Relaxed structures: Ga7AlN6P2

One point defect at a time was put into Ga7AlN6P2: Ga vacancy (site 4 of 5); O interstitial. The perfect cell has 32 atoms. Its lattice was held, and the atoms relaxed.

Ga7AlN6P2 (Pm), relaxed in r2SCAN:
{"group": "Pm", "cell": {"a": 5.455, "b": 6.661, "c": 5.826, "beta": 90.7}, "sites": [["Al", "1b", 0.5188, 0.5, 0.7949], ["Ga", "1a", 0.5174, 0, 0.8022], ["Ga", "1a", 0.9507, 0, 0.168], ["Ga", "1b", 0.9499, 0.5, 0.1659], ["Ga", "2c", 0.0132, 0.2512, 0.6676], ["Ga", "2c", 0.5185, 0.2516, 0.3689], ["N", "1a", 0.8807, 0, 0.8208], ["N", "1b", 0.87, 0.5, 0.8183], ["N", "2c", 0.3834, 0.2555, 0.6732], ["N", "2c", 0.8734, 0.2502, 0.3461], ["P", "1a", 0.3679, 0, 0.1624], ["P", "1b", 0.3677, 0.5, 0.156]]}

Ga7AlN6P2 (Pm), relaxed in PBEsol:
{"group": "Pm", "cell": {"a": 5.451, "b": 6.655, "c": 5.821, "beta": 90.75}, "sites": [["Al", "1b", 0.5195, 0.5, 0.7942], ["Ga", "1a", 0.518, 0, 0.8018], ["Ga", "1a", 0.9493, 0, 0.1678], ["Ga", "1b", 0.9485, 0.5, 0.1658], ["Ga", "2c", 0.0139, 0.251, 0.6679], ["Ga", "2c", 0.5185, 0.2516, 0.3693], ["N", "1a", 0.8811, 0, 0.8208], ["N", "1b", 0.8713, 0.5, 0.8181], ["N", "2c", 0.3829, 0.2549, 0.6737], ["N", "2c", 0.8738, 0.2502, 0.3463], ["P", "1a", 0.3672, 0, 0.1617], ["P", "1b", 0.367, 0.5, 0.1554]]}

Ga7AlN6P2 (Pm), relaxed in r2SCAN+rVV10:
{"group": "Pm", "cell": {"a": 5.444, "b": 6.645, "c": 5.812, "beta": 90.72}, "sites": [["Al", "1b", 0.519, 0.5, 0.7948], ["Ga", "1a", 0.5176, 0, 0.8021], ["Ga", "1a", 0.9502, 0, 0.1678], ["Ga", "1b", 0.9494, 0.5, 0.1657], ["Ga", "2c", 0.0136, 0.2511, 0.6677], ["Ga", "2c", 0.5186, 0.2516, 0.3691], ["N", "1a", 0.8808, 0, 0.8207], ["N", "1b", 0.8702, 0.5, 0.8182], ["N", "2c", 0.3832, 0.2554, 0.6734], ["N", "2c", 0.8736, 0.2502, 0.3462], ["P", "1a", 0.3675, 0, 0.1621], ["P", "1b", 0.3673, 0.5, 0.1559]]}

A neutral Ga vacancy (site 4 of 5) in Ga7AlN6P2 (Pm), 32-atom cell, spin-polarized, relaxed in r2SCAN:
31
Lattice="-5.4191 0 5.7924 5.4899 0 5.8589 -5.4545 6.6615 -0.0332" pbc="T T T"
P -2 3.342 0.892
Ga -2.777 1.569 2.113
N -4.785 4.739 2.163
Ga -2.952 4.997 2.194
N -2.095 1.688 3.913
Ga -0.071 1.697 3.943
N -7.549 4.973 3.88
Ga -5.525 4.964 3.909
N -2.076 4.953 3.907
Ga -2.91 0 4.648
Al -2.835 3.319 4.593
N 0.71 0 4.818
Ga 2.731 0 4.787
N -4.733 3.293 4.779
N 0.722 3.369 4.812
P -2.034 0 6.746
P -1.965 3.319 6.718
Ga 0.292 0 6.779
P 3.986 0 6.766
Ga -5.127 3.335 6.756
Ga 0.328 3.327 6.789
N -4.671 5.023 7.734
N 0.783 1.638 7.768
Ga -2.742 5.092 7.938
Ga -2.916 1.664 8.019
N -4.749 1.923 7.989
Ga -5.476 4.98 9.626
N -2.041 1.709 9.733
Ga -0.021 1.681 9.659
N 0.695 0 10.252
Al -2.8 3.342 10.419

A neutral Ga vacancy (site 4 of 5) in Ga7AlN6P2 (Pm), 32-atom cell, spin-polarized, relaxed in PBEsol:
31
Lattice="-5.413 0 5.7847 5.4895 0 5.8565 -5.4513 6.655 -0.0359" pbc="T T T"
P -2.002 3.343 0.892
Ga -2.768 1.551 2.109
N -4.803 4.762 2.144
Ga -2.962 5.004 2.194
N -2.089 1.68 3.914
Ga -0.073 1.692 3.944
N -7.541 4.975 3.878
Ga -5.525 4.963 3.908
N -2.073 4.954 3.905
Ga -2.921 0 4.643
Al -2.835 3.316 4.582
N 0.719 0 4.817
Ga 2.742 0 4.798
N -4.737 3.291 4.765
N 0.714 3.364 4.801
P -2.017 0 6.732
Ga -5.115 3.332 6.744
P -1.964 3.312 6.713
Ga 0.303 0 6.775
P 4.059 0 6.768
Ga 0.336 3.323 6.78
N -4.662 5.015 7.724
N 0.79 1.64 7.76
Ga -2.73 5.104 7.929
Ga -2.923 1.651 8.015
N -4.765 1.893 7.964
Ga -0.017 1.673 9.649
Ga -5.468 4.982 9.613
N -2.034 1.701 9.726
N 0.688 0 10.264
Al -2.797 3.339 10.402

A neutral Ga vacancy (site 4 of 5) in Ga7AlN6P2 (Pm), 32-atom cell, spin-polarized, relaxed in r2SCAN+rVV10:
31
Lattice="-5.4072 0 5.7776 5.4803 0 5.8463 -5.4437 6.6454 -0.0343" pbc="T T T"
P -1.996 3.34 0.89
Ga -2.763 1.562 2.104
N -4.786 4.741 2.15
Ga -2.954 4.99 2.189
N -2.09 1.68 3.905
Ga -0.072 1.689 3.934
N -2.072 4.941 3.897
N -7.534 4.965 3.87
Ga -5.515 4.956 3.9
Ga -2.907 0 4.641
Al -2.83 3.31 4.58
N 0.713 0 4.808
Ga 2.731 0 4.78
N -4.725 3.286 4.765
N 0.719 3.359 4.8
P -2.024 0 6.73
P 4.007 0 6.747
Ga -5.113 3.326 6.739
P -1.959 3.305 6.702
Ga 0.296 0 6.764
Ga 0.331 3.32 6.773
N -4.656 5.012 7.717
N 0.788 1.633 7.751
Ga -2.727 5.083 7.916
Ga -2.918 1.655 8.001
N -4.75 1.904 7.962
Ga -0.022 1.681 9.635
Ga -5.466 4.965 9.601
N -2.035 1.705 9.709
N 0.687 0 10.24
Al -2.793 3.335 10.392

A neutral O interstitial in Ga7AlN6P2 (Pm), 32-atom cell, relaxed in r2SCAN:
33
Lattice="-5.4191 0 5.7924 5.4899 0 5.8589 -5.4545 6.6615 -0.0332" pbc="T T T"
Ga -5.193 6.6 0.908
P -1.899 3.28 1.372
N -4.767 4.953 1.975
Ga -2.869 1.53 2.299
Ga -2.869 5.031 2.299
Ga -0.113 1.598 3.818
N -7.546 4.897 3.833
Ga -5.537 4.938 3.826
N -2.108 1.579 4.04
N -2.108 4.981 4.04
N 0.58 3.28 4.521
Ga 2.612 0.023 4.72
N -4.739 3.28 4.717
Al -2.802 3.28 4.653
Ga -8.297 6.538 4.654
N -4.812 6.626 4.72
O 2.415 3.28 6.114
Ga -5.083 3.28 6.705
P -1.905 3.28 6.732
Ga 0.43 3.28 6.688
P -7.427 6.523 6.72
Ga -5.158 6.623 6.734
P 3.482 0.038 6.786
N -4.704 1.59 7.747
N -4.704 4.971 7.748
N 0.723 1.607 7.834
Ga -2.766 1.59 7.884
Ga -2.766 4.97 7.884
Ga -5.532 4.963 9.61
Ga -0.048 1.623 9.685
N -2.056 1.664 9.692
Al -2.923 3.28 10.192
N -4.777 6.596 10.546

A neutral O interstitial in Ga7AlN6P2 (Pm), 32-atom cell, relaxed in PBEsol:
33
Lattice="-5.413 0 5.7847 5.4895 0 5.8565 -5.4513 6.655 -0.0359" pbc="T T T"
Ga -5.18 6.591 0.902
P -1.882 3.277 1.381
N -4.769 4.946 1.968
Ga -2.875 1.526 2.305
Ga -2.875 5.029 2.305
Ga -0.115 1.595 3.814
N -7.536 4.897 3.826
Ga -5.536 4.934 3.82
N -2.103 1.573 4.044
N -2.103 4.981 4.044
N 0.579 3.277 4.526
Al -2.803 3.277 4.64
Ga -8.297 6.528 4.643
Ga 2.606 0.027 4.715
N -4.741 3.277 4.703
N -4.811 6.619 4.711
O 2.425 3.277 6.114
Ga -5.057 3.277 6.695
P -1.901 3.277 6.723
Ga 0.436 3.277 6.677
P -7.414 6.508 6.705
Ga -5.142 6.618 6.722
P 3.488 0.046 6.777
N -4.7 1.587 7.741
N -4.7 4.967 7.741
N 0.72 1.609 7.825
Ga -2.761 1.583 7.879
Ga -2.761 4.971 7.879
Ga -5.528 4.959 9.599
Ga -0.046 1.62 9.676
N -2.046 1.658 9.682
Al -2.915 3.277 10.174
N -4.773 6.59 10.532

A neutral O interstitial in Ga7AlN6P2 (Pm), 32-atom cell, relaxed in r2SCAN+rVV10:
33
Lattice="-5.4072 0 5.7776 5.4803 0 5.8463 -5.4437 6.6454 -0.0343" pbc="T T T"
Ga -5.18 6.583 0.903
P -1.891 3.273 1.371
N -4.759 4.94 1.969
Ga -2.865 1.525 2.296
Ga -2.865 5.02 2.296
Ga -0.114 1.593 3.808
N -7.529 4.885 3.824
Ga -5.527 4.926 3.816
N -2.103 1.574 4.034
N -2.103 4.971 4.034
N 0.578 3.273 4.51
Al -2.795 3.273 4.64
Ga -8.282 6.52 4.641
Ga 2.606 0.025 4.71
N -4.729 3.273 4.702
N -4.803 6.61 4.707
O 2.409 3.273 6.103
Ga -5.067 3.273 6.687
P -1.897 3.273 6.715
Ga 0.432 3.273 6.669
P -7.409 6.506 6.701
Ga -5.143 6.608 6.715
P 3.479 0.039 6.77
N -4.694 1.586 7.728
N -4.694 4.959 7.728
N 0.721 1.605 7.816
Ga -2.758 1.586 7.866
Ga -2.758 4.959 7.866
Ga -5.521 4.952 9.585
Ga -0.047 1.619 9.662
N -2.049 1.66 9.67
Al -2.915 3.273 10.166
N -4.767 6.581 10.519
